Relaxed structures: SiO2

The amount of C in SiO2 was varied, by putting it in place of one O atom in cells of 48, 24 and 12 atoms. In each cell the atoms and the lattice relaxed.

SiO2 (P41212), relaxed in PBEsol+D3 (GPAW):
{"group": "P4_12_12", "cell": {"a": 4.933, "c": 6.816}, "sites": [["O", "8b", 0.1287, 0.7661, 0.4416], ["Si", "4a", 0.1888, 0.1888, 0]]}

C substituting for O in SiO2 (P41212), 3.12% C, spin-polarized, relaxed in HSE06 (our DFT code):
48
Lattice="5.0813 -5.054 7.0946 -5.0824 -5.0638 -7.1008 5.1779 5.0552 -7.1629" pbc="T T T"
O 0.354 -1.23 -11.45
O -1.358 -1.988 -9.572
Si -1.457 -3.475 -8.966
Si 3.723 -3.647 -8.859
Si 3.707 1.329 -8.94
O -2.922 -3.723 -8.35
O 2.252 -3.797 -8.226
O 2.26 1.263 -8.239
O -0.341 -3.636 -7.821
Si -3.921 -4.025 -7.128
Si 1.08 -3.931 -7.131
O 1.049 -5.436 -6.562
O 1.191 -0.373 -6.46
O 1.301 -2.915 -5.9
Si 1.507 -1.437 -5.294
O 2.859 -6.093 -4.789
O 3.028 -1.277 -4.797
O -2.243 -6.548 -4.735
O 0.314 -6.311 -4.17
C 5.687 -1.227 -4.139
O 0.575 -1.222 -3.993
Si 4.007 -5.994 -3.667
Si -1.18 -6.216 -3.578
Si -0.947 -1.14 -3.471
Si 4.006 -0.992 -3.544
O 3.835 0.534 -3.059
O -1.442 -4.722 -3.04
O 4.014 -4.508 -3.036
O -1.332 -7.239 -2.348
O -1.212 -2.229 -2.313
O 3.705 -1.991 -2.313
Si 3.683 -3.519 -1.804
O 2.203 -3.788 -1.238
O -0.342 -4.142 -0.709
O 4.765 -3.714 -0.63
O -0.356 -8.857 -0.527
Si 1.139 -4.113 -0.079
Si 6.225 -3.947 0.005
O 1.5 -5.566 0.51
O 1.305 -0.484 0.48
O 1.168 -3.021 1.106
O 1.518 -8.102 1.193
O 6.479 -2.885 1.187
Si 1.72 -6.596 1.734
Si 1.377 -1.538 1.697
Si 6.478 -1.377 1.747
O 3.212 -6.444 2.326
O 3.847 -4.739 4.248

C substituting for O in SiO2 (P41212), 3.12% C, spin-polarized, relaxed in PBEsol (our DFT code):
48
Lattice="5.0527 -5.0196 7.038 -5.0533 -5.032 -7.0464 5.1515 5.0203 -7.108" pbc="T T T"
O 0.404 -1.217 -11.322
O -1.385 -1.901 -9.463
Si -1.471 -3.418 -8.905
Si 3.662 1.332 -8.878
Si 3.67 -3.599 -8.779
O -2.967 -3.718 -8.362
O 2.181 -3.811 -8.187
O 2.187 1.25 -8.219
O -0.406 -3.583 -7.701
O 4.747 -3.755 -7.579
Si -3.916 -4.03 -7.089
Si 1.032 -3.938 -7.056
O 1.163 -0.443 -6.444
O 1.317 -2.969 -5.789
Si 1.529 -1.459 -5.239
O -2.173 -6.522 -4.76
O 2.886 -6.027 -4.811
O 3.073 -1.264 -4.797
O 0.365 -6.297 -4.061
C 5.717 -1.219 -4.112
O 0.644 -1.209 -3.901
Si -1.165 -6.155 -3.551
Si 4.003 -5.912 -3.646
Si 4.038 -0.948 -3.528
Si -0.904 -1.109 -3.429
O -1.436 -4.627 -3.088
O 4.014 -4.401 -3.054
O 3.876 0.605 -3.087
O -1.394 -7.122 -2.275
O 3.705 -1.899 -2.253
O -1.209 -2.161 -2.235
Si 3.645 -3.451 -1.79
O 2.131 -3.723 -1.287
O -0.393 -4.167 -0.681
O 4.675 -3.693 -0.567
Si 1.115 -4.121 -0.094
Si 6.163 -3.953 0.012
O 1.531 -5.594 0.436
O 1.267 -0.547 0.414
O 6.021 -0.437 0.517
O 1.151 -3.07 1.14
O 1.575 -8.118 1.198
O 6.468 -2.931 1.229
Si 1.765 -6.586 1.703
Si 1.384 -1.56 1.674
Si 6.451 -1.398 1.746
O 3.274 -6.413 2.274
O 3.849 -4.643 4.178

C substituting for O in SiO2 (P41212), 3.12% C, spin-polarized, relaxed in r2SCAN (our DFT code):
48
Lattice="5.0026 -4.9723 6.9364 -5.0036 -4.9849 -6.9447 5.1015 4.9733 -7.0059" pbc="T T T"
O 0.472 -1.189 -11.109
O -1.345 -1.852 -9.285
Si -1.492 -3.368 -8.758
Si 3.603 1.372 -8.75
Si 3.613 -3.541 -8.679
O -2.992 -3.633 -8.231
O 2.107 -3.758 -8.149
O 2.11 1.295 -8.149
O -0.45 -3.602 -7.552
O 4.648 0.888 -7.622
O 4.639 -3.747 -7.45
Si -3.924 -4.003 -6.97
Si 1.015 -3.937 -6.976
O 1.198 -0.487 -6.415
O 1.337 -2.988 -5.71
Si 1.56 -1.476 -5.193
O 2.931 -6.042 -4.776
O 3.098 -1.279 -4.752
O -2.085 -6.436 -4.724
O 0.426 -6.195 -3.985
C 5.711 -1.187 -3.955
O 0.675 -1.185 -3.87
Si 4.002 -5.85 -3.588
Si -1.107 -6.055 -3.503
Si 4.002 -0.925 -3.455
Si -0.866 -1.067 -3.409
O -1.39 -4.532 -3.056
O 3.787 0.623 -3.051
O 3.949 -4.33 -3.04
O -1.36 -7.008 -2.23
O -1.186 -2.083 -2.196
O 3.626 -1.862 -2.189
Si 3.563 -3.417 -1.761
O 2.055 -3.716 -1.281
O 4.577 -3.697 -0.539
Si 1.063 -4.101 -0.071
Si 6.078 -3.941 -0.004
O 1.445 -5.582 0.437
O 1.24 -0.57 0.39
O 6.018 -0.486 0.467
O 1.506 -8.076 1.235
O 1.174 -3.07 1.167
O 6.381 -2.96 1.239
Si 1.741 -6.546 1.705
Si 1.411 -1.553 1.66
Si 6.432 -1.421 1.715
O 3.268 -6.364 2.203
O 3.833 -4.547 4.058

C substituting for O in SiO2 (P41212), 6.25% C, spin-polarized, relaxed in HSE06 (our DFT code):
24
Lattice="-5.1977 5.0645 0.0728 -5.1969 -5.0643 0.0549 5.1078 0.0122 7.1255" pbc="T T T"
Si -4.054 1.104 0.06
O -3.857 -0.418 0.549
O -9.27 -0.45 0.741
O -3.701 -2.964 1.143
O -3.982 2.085 1.338
Si -3.607 -1.472 1.748
Si -3.809 3.587 1.895
O -2.12 -1.264 2.334
O -2.319 3.776 2.467
O 0.376 -1.232 3.049
C -4.847 -1.254 3.052
Si -1.128 -1.037 3.579
Si -6.505 -1.059 3.759
O -1.297 0.462 4.142
O -6.71 0.427 4.351
O -1.429 -2.067 4.774
O -1.591 2.95 4.896
Si -1.566 -3.525 5.439
Si -1.561 1.422 5.409
O -2.989 1.061 6.057
O 2.209 1.487 6.13
O -0.37 -3.744 6.491
O -0.394 1.249 6.5
Si -4.121 1.027 7.201

C substituting for O in SiO2 (P41212), 6.25% C, spin-polarized, relaxed in PBEsol (our DFT code):
24
Lattice="-5.1785 5.0302 0.0728 -5.1755 -5.0276 0.0526 5.0887 0.0127 7.0692" pbc="T T T"
Si -4.07 1.061 0.063
O -3.842 -0.486 0.49
O -9.243 -0.523 0.681
O -3.655 -3.018 1.179
O -3.956 1.995 1.385
Si -3.562 -1.496 1.735
Si -3.77 3.527 1.883
O -2.05 -1.262 2.275
O -2.255 3.74 2.409
C -4.779 -1.238 3.051
O 0.433 -1.211 3.069
Si -1.094 -0.991 3.551
Si -6.446 -1.016 3.724
O -1.272 0.539 4.055
O -6.666 0.501 4.26
O -1.429 -1.97 4.792
O -1.585 3.003 4.91
Si -1.587 -3.461 5.399
Si -1.583 1.445 5.363
O -3.048 1.064 5.939
O 2.128 1.491 6.034
O -0.433 -3.717 6.502
O -0.465 1.218 6.508
Si -4.132 0.989 7.14

C substituting for O in SiO2 (P41212), 6.25% C, spin-polarized, relaxed in r2SCAN (our DFT code):
24
Lattice="-5.1284 4.9804 0.0746 -5.1238 -4.9761 0.0545 5.0349 0.0118 6.9656" pbc="T T T"
Si -4.059 1.027 0.067
O -3.809 -0.516 0.466
O -9.154 -0.558 0.652
O -3.614 -3.027 1.184
O -3.913 1.937 1.396
Si -3.496 -1.504 1.712
Si -3.707 3.469 1.861
O -1.977 -1.263 2.213
O -2.187 3.689 2.346
C -4.673 -1.212 3.059
O 0.476 -1.183 3.053
Si -1.055 -0.957 3.499
Si -6.361 -0.98 3.674
O -1.256 0.573 3.973
O -6.604 0.539 4.172
O -1.418 -1.908 4.747
O -1.578 3.011 4.862
Si -1.603 -3.401 5.323
Si -1.6 1.452 5.285
O -3.074 1.068 5.814
O 2.05 1.484 5.918
O -0.483 -3.691 6.443
O -0.517 1.19 6.448
Si -4.122 0.958 7.037

C substituting for O in SiO2 (P41212), 12.5% C, spin-polarized, relaxed in HSE06 (our DFT code):
12
Lattice="5.3146 -0.0033 -0.1426 -0.004 5.0785 0.0268 -0.2026 0.0373 7.2952" pbc="T T T"
O 1.199 4.637 0.535
O 1.298 2.1 1.167
Si 1.429 3.599 1.752
O 2.904 3.806 2.364
C 0.217 3.853 3.073
Si 3.876 4.046 3.63
O 3.638 0.452 4.186
O 3.575 2.993 4.818
Si 3.708 1.5 5.408
O 5.129 1.356 6.152
O 2.475 1.252 6.409
Si 1.098 1.099 7.23

C substituting for O in SiO2 (P41212), 12.5% C, spin-polarized, relaxed in PBEsol (our DFT code):
12
Lattice="5.3306 -0.0047 -0.1405 -0.0053 5.036 0.0316 -0.201 0.044 7.274" pbc="T T T"
O 1.209 4.511 0.488
O 1.372 1.994 1.227
Si 1.467 3.527 1.758
O 2.953 3.789 2.348
C 0.253 3.81 3.071
Si 3.929 4.056 3.617
O 3.717 0.542 4.11
O 3.6 3.061 4.86
Si 3.685 1.532 5.393
O 2.364 1.243 6.274
O 5.033 1.352 6.264
Si 1.065 1.056 7.216

C substituting for O in SiO2 (P41212), 12.5% C, spin-polarized, relaxed in r2SCAN (our DFT code):
12
Lattice="5.2722 -0.0054 -0.145 -0.006 5.0121 0.0263 -0.2076 0.0368 7.1704" pbc="T T T"
O 1.148 4.485 0.468
O 1.23 1.98 1.22
Si 1.413 3.503 1.732
O 2.923 3.719 2.265
C 0.257 3.842 3.085
Si 3.841 4.042 3.557
O 3.541 0.537 4.033
O 3.506 3.045 4.79
Si 3.672 1.525 5.306
O -0.14 1.348 6.109
O 2.503 1.223 6.368
Si 1.083 1.036 7.107

C substituting for O in SiO2 (P41212), 12.5% C, spin-polarized, relaxed in PBEsol+D3 (GPAW):
12
Lattice="5.2256 -0.0088 -0.1445 -0.0091 4.9738 0.0325 -0.2082 0.0462 7.0588" pbc="T T T"
O 1.07 4.358 0.389
O 1.141 1.87 1.275
Si 1.371 3.432 1.713
O 2.922 3.663 2.176
C 0.262 3.85 3.086
Si 3.783 4.063 3.508
O 3.429 0.628 3.904
O 3.412 3.117 4.798
Si 3.66 1.561 5.229
O -0.026 1.381 5.879
O 2.601 1.185 6.402
Si 1.094 0.992 6.995
